Relaxed structures from a DFT study of P on Sb's site in Sb2Se3 (Pnma)

They can include metastable forms and reference structures, such as a clean host or a free molecule. Learned potentials proposed many of the starting structures, and made any amorphous part.

A periodic cell (PSb47Se72, charge +2), relaxed in r2SCAN+rVV10:
120
Lattice="0 11.9659 11.609 0 11.9659 -11.609 -12.0115 0 11.609" pbc="T T T"
Se -0.618 11.013 -7.226
Se -0.614 14.914 -7.221
Sb -1.77 9.026 -5.393
Sb -1.771 12.961 -5.349
Sb -6.407 10.975 -3.854
Se -2.531 6.982 -3.554
Se -2.563 10.947 -3.553
Se -2.561 14.971 -3.55
Sb -0.259 3.086 -2.202
Se -8.552 10.99 -2.25
Sb -0.382 10.945 -1.995
Sb -0.375 14.97 -2
Sb -0.38 18.952 -1.959
Sb -0.371 6.963 -1.947
Se -5.384 8.992 -1.507
Se -5.339 12.954 -1.484
Se -5.392 16.915 -1.513
Se -1.537 12.961 -0.654
Se -1.48 4.921 -0.649
Se -1.562 8.952 -0.607
Se -1.564 16.968 -0.613
Se -1.491 21.009 -0.642
Sb -7.763 8.957 -0.461
Sb -7.736 12.955 -0.428
Sb -4.267 10.988 0.392
Sb -4.269 14.929 0.378
Sb -4.229 7.032 0.458
Sb -4.244 18.89 0.46
Se -10.497 11.249 0.863
P -11.972 12.956 1.268
Se -6.668 6.905 1.37
Se -6.618 10.96 1.512
Se -6.62 14.954 1.498
Se -3.486 4.96 2.207
Se -3.488 8.911 2.216
Se -3.382 12.961 2.18
Se -3.497 17.005 2.208
Se -3.498 20.953 2.209
Se -9.519 9.016 3.574
Se -9.515 16.906 3.587
Sb -5.642 4.971 3.805
Sb -5.654 8.968 3.833
Sb -5.533 12.97 3.751
Sb -5.65 16.97 3.847
Sb -5.65 20.964 3.811
Se -9.004 12.983 4.131
Se -0.667 6.972 4.284
Se -0.652 10.96 4.271
Se -0.646 14.971 4.262
Se -0.666 18.947 4.278
Se -4.473 2.957 5.129
Se -4.414 10.907 5.12
Se -4.411 15.027 5.122
Se -4.47 22.965 5.129
Se -4.474 6.946 5.17
Se -4.468 18.986 5.171
Sb -10.264 6.987 5.251
Sb -10.272 18.95 5.275
Sb -10.322 10.881 5.566
Sb -10.315 15.038 5.565
Se -7.57 12.957 6.08
Sb -1.718 12.967 6.124
Sb -1.772 4.944 6.231
Sb -1.769 8.945 6.26
Sb -1.757 16.993 6.26
Se -7.577 0.98 6.371
Se -7.569 4.901 6.372
Se -7.535 8.86 6.405
Se -7.531 17.043 6.408
Se -7.57 20.986 6.376
Se -11.38 4.967 7.321
Se -11.414 8.92 7.315
Se -11.425 17.01 7.34
Se -11.413 12.959 7.381
Sb -6.405 2.948 7.753
Sb -6.37 6.863 7.761
Sb -6.359 19.029 7.765
Sb -6.481 10.801 7.883
Sb -6.48 15.1 7.883
Se -2.498 11.022 8.042
Se -2.498 14.912 8.049
Se -2.547 6.988 8.059
Se -8.573 6.895 9.313
Se -8.672 10.99 9.297
Se -8.67 14.927 9.299
Se -8.563 19.007 9.319
Se -8.551 2.947 9.362
Sb -0.273 10.874 9.436
Se -5.499 9.053 9.862
Se -5.482 16.858 9.876
Se -5.421 12.955 10.064
Se -1.387 12.965 10.969
Sb -7.841 8.93 11.083
Sb -7.824 16.965 11.092
Sb -7.77 4.974 11.15
Sb -7.781 12.95 11.176
Sb -4.3 10.993 12.013
Sb -4.294 14.929 12.013
Se -10.499 10.946 12.209
Se -10.496 14.97 12.205
Se -10.518 6.874 12.273
Se -10.516 19.052 12.261
Se -10.492 2.692 12.495
Se -6.684 7.041 12.976
Se -6.701 10.943 13.015
Se -6.693 14.963 13.019
Sb -11.681 8.932 13.541
Sb -11.69 12.967 13.545
Sb -11.678 16.995 13.535
Sb -11.73 4.866 13.693
Sb -11.735 21.057 13.666
Se -3.526 12.955 13.787
Se -9.492 8.955 15.109
Se -9.489 12.961 15.1
Se -9.484 16.968 15.092
Sb -5.698 12.964 15.399
Sb -10.264 10.977 16.889
Sb -10.26 14.96 16.882
Se -11.372 12.97 18.834
Se -11.392 8.992 18.922

A periodic cell (PSb23Se36, charge -2), relaxed in r2SCAN+rVV10:
60
Lattice="0 0 -11.609 0 -11.9659 0 -12.0115 0 0" pbc="T T T"
Sb -4.266 -9.039 -11.257
Se -10.255 -4.958 -11.234
Sb -4.261 -0.94 -11.248
Sb -4.166 -4.977 -11.148
Se -10.339 -9.301 -11.038
Se -10.362 -0.872 -10.913
Se -6.642 -8.98 -10.153
Se -6.585 -4.996 -10.157
Se -6.627 -1.02 -10.132
P -11.23 -11.027 -9.861
Sb -11.869 -6.518 -9.856
Sb -11.859 -3.448 -9.775
Se -3.454 -10.966 -9.402
Se -3.437 -6.996 -9.394
Se -3.429 -2.992 -9.379
Se -9.586 -10.967 -8.132
Se -9.649 -6.872 -8.052
Se -9.652 -3.135 -8.035
Sb -5.626 -10.944 -7.845
Sb -5.611 -6.96 -7.823
Sb -5.616 -2.962 -7.824
Se -0.784 -8.952 -7.24
Se -0.766 -1 -7.249
Se -0.755 -4.986 -6.967
Se -4.449 -8.957 -6.46
Se -4.432 -4.965 -6.462
Se -4.448 -0.957 -6.465
Sb -10.379 -8.937 -6.359
Sb -10.374 -1.045 -6.342
Sb -10.282 -5.017 -6.168
Sb -1.756 -10.945 -5.318
Sb -1.795 -7.017 -5.286
Sb -1.785 -2.926 -5.302
Se -7.554 -11.007 -5.219
Se -7.493 -7.043 -5.206
Se -7.497 -3.03 -5.22
Se -11.372 -10.965 -4.311
Se -11.425 -7.053 -4.199
Se -11.411 -2.918 -4.224
Sb -6.303 -5.029 -3.884
Sb -6.341 -9.044 -3.829
Sb -6.379 -1.009 -3.828
Se -2.57 -4.963 -3.477
Se -2.513 -9.013 -3.413
Se -2.509 -0.935 -3.416
Se -8.526 -8.986 -2.282
Se -8.471 -4.994 -2.317
Se -8.557 -1.019 -2.281
Sb -0.32 -4.956 -2.127
Sb -0.298 -9.053 -1.903
Sb -0.314 -0.916 -1.903
Se -5.324 -6.992 -1.554
Se -5.315 -2.989 -1.552
Se -5.356 -10.988 -1.512
Se -1.465 -6.918 -0.631
Se -1.475 -3.004 -0.603
Se -1.484 -10.972 -0.456
Sb -7.697 -6.986 -0.489
Sb -7.686 -3.003 -0.489
Sb -7.898 -10.969 -0.421

A periodic cell (PSb23Se36, charge +2), relaxed in HSE06:
60
Lattice="0 0 -11.609 0 -11.9659 0 -12.0115 0 0" pbc="T T T"
Sb -4.26 -8.968 -11.205
Sb -4.287 -4.962 -11.237
Sb -4.282 -0.98 -11.168
Se -10.499 -1.151 -10.98
Se -10.617 -5.03 -10.818
P -12.003 -11.553 -10.291
Se -10.517 -9.815 -10.153
Se -6.627 -4.991 -10.159
Se -6.587 -8.988 -10.13
Se -6.616 -0.995 -10.094
Sb -11.82 -3.036 -9.686
Se -3.444 -10.949 -9.408
Se -3.452 -6.965 -9.43
Se -3.479 -3.003 -9.416
Sb -11.871 -6.848 -9.247
Se -9.453 -10.669 -8.224
Se -9.541 -7.016 -8.064
Se -9.62 -2.983 -8.074
Sb -5.571 -10.933 -7.854
Sb -5.54 -6.947 -7.79
Sb -5.581 -2.973 -7.81
Se -0.635 -5.068 -7.341
Se -0.683 -8.948 -7.176
Se -0.767 -0.94 -7.248
Se -4.466 -8.941 -6.409
Se -4.447 -4.956 -6.418
Sb -10.19 -4.932 -6.381
Se -4.485 -0.982 -6.434
Sb -10.278 -8.985 -6.253
Sb -10.45 -1.089 -6.202
Sb -1.761 -10.896 -5.422
Se -7.64 -11.005 -5.251
Sb -1.789 -6.95 -5.285
Sb -1.86 -2.784 -5.332
Se -7.585 -6.992 -5.205
Se -7.601 -3.053 -5.209
Se -11.379 -2.963 -4.494
Se -11.429 -10.981 -4.314
Se -11.411 -6.936 -4.229
Sb -6.513 -9.022 -3.871
Sb -6.511 -1.02 -3.859
Sb -6.448 -5.015 -3.822
Se -2.454 -8.979 -3.486
Se -2.413 -4.882 -3.529
Se -2.504 -0.938 -3.504
Sb -0.162 -8.74 -2.306
Se -8.595 -8.991 -2.199
Se -8.563 -4.999 -2.204
Se -8.583 -1.011 -2.229
Sb -0.277 -1.067 -2.093
Sb -0.332 -4.94 -1.886
Se -5.359 -10.982 -1.552
Se -5.41 -6.995 -1.513
Se -5.394 -2.975 -1.518
Se -1.385 -6.981 -0.676
Se -1.211 -11.024 -0.568
Se -1.537 -2.935 -0.618
Sb -7.688 -10.993 -0.47
Sb -7.731 -6.981 -0.433
Sb -7.725 -3.032 -0.447

A periodic cell (PSb23Se36), relaxed in HSE06:
60
Lattice="0 0 -11.609 0 -11.9659 0 -12.0115 0 0" pbc="T T T"
Sb -4.286 -8.972 -11.183
Sb -4.278 -4.97 -11.178
Sb -4.284 -0.968 -11.184
Se -10.494 -9.234 -10.881
Se -10.535 -5.014 -10.91
Se -10.491 -0.799 -10.87
Se -6.633 -8.975 -10.125
Se -6.632 -4.986 -10.13
Se -6.631 -0.995 -10.123
P -11.253 -10.999 -9.581
Sb -11.644 -7.07 -9.553
Sb -11.648 -2.961 -9.545
Se -3.475 -10.959 -9.399
Se -3.483 -6.973 -9.397
Se -3.48 -2.984 -9.399
Se -9.516 -10.983 -8.083
Se -9.497 -7.028 -8.038
Se -9.499 -2.978 -8.033
Sb -5.599 -10.941 -7.838
Sb -5.592 -6.95 -7.801
Sb -5.589 -2.964 -7.801
Se -0.596 -4.99 -7.363
Se -0.651 -8.975 -7.28
Se -0.646 -0.99 -7.275
Se -4.484 -8.951 -6.443
Se -4.466 -4.956 -6.436
Se -4.478 -0.96 -6.446
Sb -10.267 -5.008 -6.267
Sb -10.316 -8.983 -6.234
Sb -10.311 -1.031 -6.233
Sb -1.734 -10.949 -5.396
Sb -1.711 -6.985 -5.4
Sb -1.713 -2.951 -5.409
Se -7.587 -11.001 -5.165
Se -7.554 -7.007 -5.164
Se -7.554 -3.028 -5.165
Se -11.355 -6.975 -4.377
Se -11.355 -3.006 -4.388
Se -11.398 -10.969 -4.341
Sb -6.449 -9.012 -3.804
Sb -6.421 -5.017 -3.796
Sb -6.451 -1.02 -3.801
Se -2.498 -8.943 -3.611
Se -2.454 -4.971 -3.595
Se -2.495 -1.002 -3.614
Se -8.558 -8.983 -2.205
Se -8.542 -4.995 -2.204
Se -8.558 -1.008 -2.205
Sb -0.412 -8.981 -1.995
Sb -0.369 -4.95 -1.981
Sb -0.41 -0.928 -2.002
Se -5.383 -10.971 -1.487
Se -5.406 -6.983 -1.482
Se -5.405 -2.992 -1.48
Se -1.587 -10.942 -0.671
Se -1.502 -6.958 -0.63
Se -1.501 -2.938 -0.632
Sb -7.741 -10.986 -0.426
Sb -7.75 -6.993 -0.422
Sb -7.749 -3.016 -0.42

A periodic cell (PSb23Se36, charge -1, net moment 1 μB), relaxed in HSE06:
60
Lattice="0 0 -11.609 0 -11.9659 0 -12.0115 0 0" pbc="T T T"
Sb -4.259 -8.955 -11.165
Sb -4.311 -4.944 -11.206
Sb -4.294 -0.981 -11.22
Se -10.383 -1.252 -11.123
Se -10.47 -5.093 -10.942
Se -10.457 -9.053 -10.838
Se -6.626 -8.967 -10.136
Se -6.637 -4.983 -10.107
Se -6.646 -0.989 -10.145
Sb -11.602 -3.011 -9.754
Sb -11.633 -7.013 -9.551
P -11.264 -10.736 -9.543
Se -3.491 -10.953 -9.406
Se -3.491 -6.969 -9.397
Se -3.498 -2.968 -9.412
Se -9.538 -10.901 -8.073
Se -9.527 -6.987 -7.964
Se -9.548 -2.991 -8.021
Sb -5.595 -10.918 -7.823
Sb -5.603 -6.923 -7.81
Sb -5.598 -2.95 -7.811
Se -0.638 -4.989 -7.25
Se -0.678 -0.949 -7.251
Se -0.648 -8.963 -7.21
Se -4.465 -4.94 -6.452
Se -4.468 -0.948 -6.456
Se -4.482 -8.936 -6.439
Sb -10.329 -1.021 -6.268
Sb -10.32 -8.966 -6.153
Sb -10.295 -4.967 -6.223
Sb -1.708 -6.97 -5.412
Sb -1.722 -2.892 -5.378
Sb -1.735 -10.969 -5.33
Se -7.558 -11.006 -5.155
Se -7.544 -7.001 -5.158
Se -7.528 -3.009 -5.157
Se -11.364 -2.95 -4.352
Se -11.393 -10.961 -4.282
Se -11.391 -6.966 -4.29
Sb -6.43 -8.999 -3.825
Sb -6.429 -4.998 -3.762
Sb -6.376 -1.024 -3.805
Se -2.516 -8.942 -3.563
Se -2.489 -4.946 -3.59
Se -2.464 -0.991 -3.545
Se -8.539 -8.961 -2.211
Se -8.563 -4.982 -2.218
Se -8.508 -0.988 -2.232
Sb -0.433 -8.986 -1.988
Sb -0.412 -4.973 -2.015
Sb -0.32 -0.971 -1.88
Se -5.399 -10.955 -1.48
Se -5.401 -6.961 -1.485
Se -5.401 -2.981 -1.493
Se -1.51 -10.964 -0.589
Se -1.512 -6.95 -0.608
Se -1.543 -2.97 -0.621
Sb -7.744 -10.935 -0.419
Sb -7.747 -6.944 -0.427
Sb -7.816 -2.909 -0.424

A periodic cell (PSb23Se36, charge -2), relaxed in HSE06:
60
Lattice="0 0 -11.609 0 -11.9659 0 -12.0115 0 0" pbc="T T T"
Sb -4.341 -4.925 -11.207
Se -10.362 -1.19 -11.191
Sb -4.313 -1.019 -11.191
Se -10.499 -9.113 -11.135
Sb -4.268 -8.96 -11.079
Se -10.51 -5.098 -11.034
P -0.364 -10.202 -10.403
Se -6.652 -8.969 -10.078
Sb -0.283 -7.547 -10.13
Se -6.67 -4.986 -10.092
Se -6.666 -0.986 -10.121
Sb -11.612 -3.042 -9.989
Se -3.521 -10.969 -9.363
Se -3.532 -6.961 -9.356
Se -3.506 -2.972 -9.391
Se -9.57 -10.99 -8.126
Se -9.561 -7.037 -8.131
Se -9.505 -3.008 -8.138
Sb -5.657 -10.916 -7.764
Sb -5.604 -2.943 -7.758
Sb -5.662 -6.925 -7.729
Se -0.616 -8.992 -7.159
Se -0.655 -4.932 -7.203
Se -0.647 -1.018 -7.176
Sb -10.201 -5.09 -6.477
Sb -10.184 -0.968 -6.467
Sb -10.138 -9.03 -6.437
Se -4.479 -8.934 -6.43
Se -4.438 -4.933 -6.444
Se -4.444 -0.948 -6.445
Sb -1.683 -11.011 -5.412
Sb -1.676 -6.944 -5.443
Sb -1.672 -2.954 -5.324
Se -7.466 -11.017 -5.111
Se -7.477 -6.993 -5.128
Se -7.482 -3.011 -5.124
Se -11.39 -6.942 -4.279
Se -11.397 -10.969 -4.238
Se -11.401 -2.972 -4.135
Sb -6.367 -9.001 -3.775
Sb -6.305 -1.047 -3.761
Sb -6.369 -4.992 -3.724
Se -2.514 -8.964 -3.626
Se -2.501 -5.002 -3.537
Se -2.495 -0.941 -3.494
Sb -0.272 -8.93 -2.368
Se -8.509 -8.957 -2.225
Se -8.539 -4.975 -2.218
Se -8.475 -0.986 -2.237
Sb -0.317 -4.936 -2.06
Sb -0.246 -1.06 -2.085
Se -5.377 -10.95 -1.466
Se -5.421 -6.951 -1.441
Se -5.442 -2.984 -1.426
Se -1.605 -7.024 -0.77
Se -1.508 -10.777 -0.708
Se -1.508 -2.97 -0.663
Sb -7.73 -10.942 -0.42
Sb -7.771 -6.88 -0.394
Sb -7.934 -2.897 -0.364

A periodic cell (PSb23Se36, charge +2), relaxed in DD-RSH-CAM:
60
Lattice="0 0 -11.609 0 -11.9659 0 -12.0115 0 0" pbc="T T T"
Sb -4.256 -8.965 -11.206
Sb -4.277 -4.964 -11.234
Sb -4.276 -0.983 -11.171
Se -10.505 -1.147 -10.984
Se -10.614 -5.042 -10.828
P -11.992 -11.546 -10.279
Se -6.629 -4.991 -10.157
Se -10.502 -9.813 -10.128
Se -6.594 -8.988 -10.125
Se -6.616 -0.994 -10.089
Sb -11.834 -3.049 -9.687
Se -3.439 -10.95 -9.407
Se -3.447 -6.966 -9.424
Se -3.471 -3.006 -9.414
Sb -11.875 -6.885 -9.255
Se -9.437 -10.667 -8.197
Se -9.54 -7.014 -8.055
Se -9.624 -2.987 -8.081
Sb -5.581 -10.932 -7.855
Sb -5.551 -6.945 -7.786
Sb -5.591 -2.969 -7.809
Se -0.649 -5.067 -7.345
Se -0.776 -0.939 -7.257
Se -0.681 -8.931 -7.172
Se -4.473 -8.94 -6.395
Se -4.453 -4.953 -6.407
Sb -10.206 -4.93 -6.368
Se -4.484 -0.978 -6.427
Sb -10.277 -8.968 -6.219
Sb -10.438 -1.075 -6.237
Sb -1.775 -10.898 -5.409
Se -7.644 -11.006 -5.268
Sb -1.788 -6.94 -5.295
Sb -1.849 -2.811 -5.342
Se -7.582 -6.992 -5.214
Se -7.596 -3.059 -5.222
Se -11.37 -2.947 -4.481
Se -11.428 -10.987 -4.309
Se -11.403 -6.932 -4.238
Sb -6.504 -9.022 -3.881
Sb -6.509 -1.022 -3.866
Sb -6.434 -5.014 -3.82
Se -2.473 -8.972 -3.483
Se -2.409 -4.882 -3.527
Se -2.503 -0.945 -3.511
Sb -0.171 -8.772 -2.301
Se -8.602 -8.989 -2.21
Se -8.567 -4.996 -2.211
Se -8.593 -1.007 -2.236
Sb -0.266 -1.056 -2.105
Sb -0.318 -4.952 -1.879
Se -5.359 -10.981 -1.557
Se -5.41 -6.996 -1.526
Se -5.393 -2.973 -1.528
Se -1.385 -6.991 -0.659
Se -1.204 -11.003 -0.565
Se -1.524 -2.932 -0.614
Sb -7.697 -10.99 -0.473
Sb -7.732 -3.03 -0.453
Sb -7.736 -6.979 -0.441

A periodic cell (PSb23Se36), relaxed in DD-RSH-CAM:
60
Lattice="0 0 -11.609 0 -11.9659 0 -12.0115 0 0" pbc="T T T"
Sb -4.279 -8.974 -11.186
Sb -4.27 -4.97 -11.182
Sb -4.277 -0.968 -11.187
Se -10.494 -9.234 -10.892
Se -10.531 -5.016 -10.919
Se -10.491 -0.804 -10.88
Se -6.632 -8.975 -10.115
Se -6.63 -4.986 -10.12
Se -6.63 -0.995 -10.113
P -11.256 -11 -9.593
Sb -11.655 -7.07 -9.564
Sb -11.658 -2.963 -9.556
Se -3.472 -10.959 -9.392
Se -3.479 -6.974 -9.39
Se -3.476 -2.984 -9.391
Se -9.522 -10.983 -8.086
Se -9.501 -7.028 -8.044
Se -9.503 -2.979 -8.04
Sb -5.606 -10.941 -7.831
Sb -5.599 -6.95 -7.792
Sb -5.597 -2.963 -7.792
Se -0.595 -4.99 -7.373
Se -0.648 -8.977 -7.293
Se -0.643 -0.987 -7.288
Se -4.482 -8.95 -6.433
Se -4.464 -4.955 -6.426
Se -4.475 -0.958 -6.436
Sb -10.262 -5.008 -6.262
Sb -10.311 -8.981 -6.228
Sb -10.305 -1.032 -6.226
Sb -1.74 -10.949 -5.4
Sb -1.716 -6.984 -5.406
Sb -1.718 -2.952 -5.415
Se -7.59 -11.002 -5.176
Se -7.556 -7.008 -5.174
Se -7.555 -3.029 -5.175
Se -11.357 -6.974 -4.363
Se -11.358 -3.006 -4.375
Se -11.399 -10.969 -4.329
Sb -6.442 -9.012 -3.812
Sb -6.412 -5.017 -3.805
Sb -6.444 -1.02 -3.81
Se -2.495 -8.943 -3.606
Se -2.45 -4.97 -3.589
Se -2.492 -1.002 -3.608
Se -8.561 -8.982 -2.212
Se -8.545 -4.995 -2.212
Se -8.561 -1.008 -2.213
Sb -0.405 -8.98 -1.984
Sb -0.359 -4.948 -1.968
Sb -0.401 -0.926 -1.991
Se -5.384 -10.971 -1.498
Se -5.407 -6.983 -1.492
Se -5.406 -2.992 -1.49
Se -1.586 -10.941 -0.66
Se -1.503 -6.957 -0.621
Se -1.504 -2.936 -0.623
Sb -7.749 -10.985 -0.423
Sb -7.757 -6.993 -0.418
Sb -7.757 -3.015 -0.417

A periodic cell (PSb23Se36, charge -1, net moment 1 μB), relaxed in DD-RSH-CAM:
60
Lattice="0 0 -11.609 0 -11.9659 0 -12.0115 0 0" pbc="T T T"
Sb -4.253 -8.954 -11.167
Sb -4.304 -4.946 -11.204
Sb -4.287 -0.981 -11.22
Se -10.381 -1.238 -11.119
Se -10.473 -5.087 -10.947
Se -10.462 -9.068 -10.841
Se -6.628 -8.967 -10.129
Se -6.64 -4.982 -10.099
Se -6.648 -0.988 -10.137
Sb -11.616 -3.007 -9.751
Sb -11.646 -7.016 -9.555
P -11.269 -10.746 -9.541
Se -3.485 -10.953 -9.401
Se -3.484 -6.968 -9.389
Se -3.491 -2.968 -9.405
Se -9.536 -10.906 -8.079
Se -9.523 -6.99 -7.974
Se -9.542 -2.989 -8.027
Sb -5.603 -10.918 -7.82
Sb -5.611 -6.921 -7.805
Sb -5.606 -2.949 -7.807
Se -0.642 -4.988 -7.258
Se -0.68 -0.946 -7.255
Se -0.646 -8.97 -7.224
Se -4.48 -8.935 -6.43
Se -4.464 -4.938 -6.442
Se -4.466 -0.947 -6.448
Sb -10.323 -1.019 -6.265
Sb -10.314 -8.965 -6.153
Sb -10.289 -4.968 -6.225
Sb -1.715 -6.973 -5.413
Sb -1.729 -2.894 -5.38
Sb -1.74 -10.968 -5.331
Se -7.561 -11.007 -5.165
Se -7.546 -7 -5.168
Se -7.529 -3.01 -5.165
Se -11.39 -10.96 -4.274
Se -11.387 -6.967 -4.285
Se -11.361 -2.953 -4.349
Sb -6.423 -8.999 -3.832
Sb -6.421 -4.998 -3.764
Sb -6.367 -1.025 -3.809
Se -2.52 -8.94 -3.556
Se -2.491 -4.947 -3.586
Se -2.47 -0.99 -3.54
Se -8.547 -8.96 -2.218
Se -8.571 -4.98 -2.225
Se -8.515 -0.987 -2.241
Sb -0.424 -8.986 -1.984
Sb -0.399 -4.973 -2.015
Sb -0.31 -0.967 -1.878
Se -5.394 -10.953 -1.489
Se -5.399 -6.962 -1.492
Se -5.398 -2.982 -1.504
Se -1.509 -10.964 -0.579
Se -1.512 -6.948 -0.6
Se -1.542 -2.967 -0.612
Sb -7.749 -10.936 -0.421
Sb -7.753 -6.945 -0.427
Sb -7.825 -2.911 -0.424

A periodic cell (PSb23Se36, charge -2), relaxed in DD-RSH-CAM:
60
Lattice="0 0 -11.609 0 -11.9659 0 -12.0115 0 0" pbc="T T T"
Sb -4.332 -4.928 -11.202
Se -10.367 -1.185 -11.189
Sb -4.304 -1.017 -11.188
Se -10.503 -9.116 -11.137
Sb -4.262 -8.959 -11.083
Se -10.516 -5.102 -11.038
P -0.361 -10.212 -10.395
Se -6.653 -8.969 -10.072
Sb -0.287 -7.542 -10.115
Se -6.671 -4.984 -10.083
Se -6.667 -0.984 -10.113
Sb -11.626 -3.042 -9.985
Se -3.513 -10.968 -9.359
Se -3.499 -2.973 -9.385
Se -3.524 -6.961 -9.348
Se -9.566 -10.988 -8.133
Se -9.555 -7.039 -8.136
Se -9.496 -3.008 -8.144
Sb -5.668 -10.916 -7.759
Sb -5.613 -2.941 -7.752
Sb -5.676 -6.921 -7.722
Se -0.617 -8.993 -7.164
Se -0.656 -4.934 -7.213
Se -0.65 -1.017 -7.183
Sb -10.198 -5.087 -6.473
Sb -10.183 -0.97 -6.465
Sb -10.135 -9.032 -6.432
Se -4.481 -8.932 -6.421
Se -4.438 -4.931 -6.433
Se -4.443 -0.946 -6.434
Sb -1.69 -11.009 -5.412
Sb -1.683 -6.945 -5.442
Sb -1.677 -2.956 -5.328
Se -7.47 -11.017 -5.124
Se -7.48 -6.993 -5.137
Se -7.483 -3.011 -5.132
Se -11.382 -6.942 -4.281
Se -11.388 -10.971 -4.239
Se -11.393 -2.971 -4.142
Sb -6.36 -9.002 -3.78
Sb -6.297 -1.046 -3.764
Sb -6.36 -4.992 -3.725
Se -2.518 -8.964 -3.624
Se -2.505 -5 -3.537
Se -2.497 -0.941 -3.493
Sb -0.267 -8.931 -2.367
Se -8.516 -8.955 -2.23
Se -8.545 -4.975 -2.224
Se -8.48 -0.985 -2.243
Sb -0.308 -4.94 -2.064
Sb -0.236 -1.054 -2.085
Se -5.374 -10.948 -1.473
Se -5.418 -6.952 -1.448
Se -5.44 -2.985 -1.436
Se -1.609 -7.024 -0.772
Se -1.51 -10.778 -0.705
Se -1.506 -2.97 -0.659
Sb -7.737 -10.943 -0.419
Sb -7.776 -6.884 -0.393
Sb -7.938 -2.901 -0.365
